Trigonal Ti3Mo2Cu5 from first principles

This crystal was modelled from Ti3Ta2Cu5 (P3m1; itself made from Ti by substitution) by replacing Ta by Mo.

r2SCAN: meta-GGA DFT (VASP), gave the structure
PBEsol: plane-wave DFT (Quantum ESPRESSO), relaxed for itself
PET-OMat-S: machine-learned potential, relaxed for itself

Computing times, on virtual CPUs of a shared Intel Xeon server
Method | k-points | One run
r2SCAN (VASP) | 13×13×2 | not given
r2SCAN (GPAW) | 13×13×2 | 6.2 min on 8 CPUs
PBEsol (Quantum ESPRESSO) | 13×13×2 | not given
PET-OMat-S | n/a | under 1 s on 1 CPU
One run is the wall time to compute the 10-atom cell from scratch, at fixed geometry with those k-points, plus any analysis of its bands, orbitals and charges, which differs between methods.

A machine-learned potential finds that this structure, once disturbed, distorts and gains at least 146 meV per atom. The density of states is a broadened average over interpolated bands, and can be 20% or more from the value at the Fermi level itself. The k-mesh alone can make changes of about 3% in the density of states, so its trend here is hardly resolved.

data_Ti3Mo2Cu5
_symmetry_space_group_name_H-M 'P3m1'
_symmetry_Int_Tables_number 156
_cell_length_a 2.702
_cell_length_b 2.702
_cell_length_c 22.382
_cell_angle_alpha 90
_cell_angle_beta 90
_cell_angle_gamma 120
loop_
_atom_site_label
_atom_site_fract_x
_atom_site_fract_y
_atom_site_fract_z
Ti1 0.6667 0.3333 0.3354
Ti2 0.6667 0.3333 0.5361
Ti3 0.3333 0.6667 0.8715
Cu1 0.3333 0.6667 0.0593
Cu2 0.6667 0.3333 0.1473
Cu3 0.3333 0.6667 0.2366
Cu4 0.3333 0.6667 0.4358
Cu5 0.6667 0.3333 0.9703
Mo1 0.3333 0.6667 0.6478
Mo2 0.6667 0.3333 0.7597

Property | r2SCAN | PBEsol | PET-OMat-S
Formation energy (eV/atom) | 0.199 | 0.162 | 0.149
Volume per atom (Å³) | 14.16 | 13.74 | 14.35
Density of states at E_F (states/eV per atom) | 0.93 | 0.96 | n/a

It has no band gap in r2SCAN, and the states at the Fermi level are mainly Ti d and Mo d.

At 0 K, PET-OMat-S finds it unstable, with imaginary vibration at the zone centre (down to 55i cm⁻¹). In r2SCAN it is unstable against its elements.